Relaxed structures: Ta4Ti3C7

The amount of Hf in Ta4Ti3C7 was varied, by putting it in place of one Ti atom (site 2 of 3) in cells of 42 and 28 atoms. In each cell the atoms and the lattice relaxed.

Hf substituting for Ti (site 2 of 3) in Ta4Ti3C7 (R3m), 11.1% Hf, relaxed in r2SCAN:
42
Lattice="-0.0008 5.4232 -0.0007 -4.6971 -2.7109 -0.0007 -1.5619 0.9018 17.8543" pbc="T T T"
Ta -3.132 0.001 0.047
Ta -4.697 2.712 0.046
Ta -1.567 2.712 0.047
C -4.698 -0.903 1.312
C -3.132 1.808 1.307
C -1.567 4.52 1.312
Ti -4.702 0.901 2.574
Ti -1.56 0.901 2.574
Ti -3.132 3.622 2.574
C -3.131 -0.039 3.804
C -4.731 2.731 3.804
C -1.532 2.731 3.804
Ti -4.696 -0.904 5.063
Hf -3.131 1.808 5.071
Ti -1.565 4.519 5.063
C -4.72 0.89 6.387
C -1.54 0.889 6.387
C -3.13 3.643 6.387
Ta -3.129 -0.004 7.667
Ta -4.699 2.713 7.667
Ta -1.561 2.712 7.667
C -4.695 -0.905 8.938
C -3.13 1.807 8.945
C -1.564 4.518 8.938
Ti -4.695 0.904 10.19
Ti -1.565 0.903 10.19
Ti -3.13 3.614 10.19
C -3.129 -0.001 11.44
C -4.695 2.711 11.44
C -1.563 2.71 11.44
Ta -4.694 -0.905 12.707
Ta -3.129 1.806 12.707
Ta -1.563 4.518 12.707
C -4.695 0.903 14.009
C -1.563 0.902 14.009
C -3.129 3.614 14.009
Ta -3.128 -0.001 15.304
Ta -4.695 2.711 15.302
Ta -1.563 2.71 15.304
C -4.694 -0.905 16.599
C -3.129 1.806 16.599
C -1.563 4.518 16.599

Hf substituting for Ti (site 2 of 3) in Ta4Ti3C7 (R3m), 11.1% Hf, relaxed in PBEsol:
42
Lattice="-0.0005 5.391 -0.0005 -4.669 -2.6951 -0.0005 -1.5537 0.897 17.7386" pbc="T T T"
Ta -3.113 0.001 0.053
Ta -4.67 2.696 0.053
Ta -1.557 2.696 0.053
C -4.67 -0.898 1.318
C -3.113 1.797 1.314
C -1.557 4.493 1.318
Ti -4.673 0.897 2.56
Ti -1.553 0.897 2.561
Ti -3.113 3.598 2.56
C -3.112 -0.04 3.779
C -4.704 2.716 3.779
C -1.521 2.716 3.779
Ti -4.668 -0.898 5.032
Hf -3.112 1.797 5.037
Ti -1.556 4.492 5.032
C -4.694 0.883 6.338
C -1.529 0.883 6.338
C -3.112 3.624 6.338
Ta -3.111 -0.003 7.615
Ta -4.67 2.696 7.616
Ta -1.553 2.696 7.615
C -4.667 -0.899 8.883
C -3.111 1.796 8.891
C -1.555 4.492 8.883
Ti -4.668 0.898 10.121
Ti -1.555 0.898 10.121
Ti -3.111 3.593 10.121
C -3.111 -0.001 11.354
C -4.667 2.695 11.354
C -1.555 2.694 11.354
Ta -4.667 -0.899 12.62
Ta -3.111 1.796 12.62
Ta -1.555 4.491 12.62
C -4.667 0.898 13.916
C -1.554 0.897 13.916
C -3.111 3.593 13.916
Ta -3.111 -0.001 15.206
Ta -4.668 2.695 15.205
Ta -1.555 2.695 15.206
C -4.667 -0.9 16.496
C -3.111 1.796 16.496
C -1.554 4.491 16.496

Hf substituting for Ti (site 2 of 3) in Ta4Ti3C7 (R3m), 16.7% Hf, relaxed in r2SCAN:
28
Lattice="-1.568 -2.7159 0 1.568 -2.7159 0 1.568 -0.9053 35.757" pbc="T T T"
Ta 1.568 -2.716 0.11
C 0 -3.621 1.369
Ti 0 -1.811 2.643
C 1.568 -2.716 3.858
Ti 0 -3.621 5.077
C 0 -1.811 6.345
Ta 1.568 -2.716 7.613
C 0 -3.621 8.893
Ti 0 -1.811 10.143
C 1.568 -2.716 11.391
Ta 0 -3.621 12.66
C 0 -1.811 13.962
Ta 1.568 -2.716 15.253
C 0 -3.621 16.546
Ta 0 -1.811 17.853
C 1.568 -2.716 19.114
Ti 0 -3.621 20.373
C 1.568 -4.527 21.606
Hf 1.568 -2.716 22.951
C 0 -3.621 24.356
Ta 1.568 -4.527 25.643
C 1.568 -2.716 26.911
Ti 0 -3.621 28.154
C 1.568 -4.527 29.412
Ta 1.568 -2.716 30.672
C 0 -3.621 31.975
Ta 1.568 -4.527 33.27
C 1.568 -2.716 34.566

Hf substituting for Ti (site 2 of 3) in Ta4Ti3C7 (R3m), 16.7% Hf, relaxed in PBEsol:
28
Lattice="-1.5587 -2.6997 0 1.5587 -2.6997 0 1.5587 -0.8999 35.5259" pbc="T T T"
Ta 1.559 -2.7 0.118
C 0 -3.6 1.378
Ti 0 -1.8 2.629
C 1.559 -2.7 3.836
Ti 0 -3.6 5.044
C 0 -1.8 6.293
Ta 1.559 -2.7 7.559
C 0 -3.6 8.836
Ti 0 -1.8 10.072
C 1.559 -2.7 11.302
Ta 0 -3.6 12.571
C 0 -1.8 13.865
Ta 1.559 -2.7 15.152
C 0 -3.6 16.44
Ta 0 -1.8 17.739
C 1.559 -2.7 19
Ti 0 -3.6 20.24
C 1.559 -4.499 21.46
Hf 1.559 -2.7 22.803
C 0 -3.6 24.198
Ta 1.559 -4.499 25.48
C 1.559 -2.7 26.745
Ti 0 -3.6 27.975
C 1.559 -4.499 29.213
Ta 1.559 -2.7 30.474
C 0 -3.6 31.769
Ta 1.559 -4.499 33.059
C 1.559 -2.7 34.35
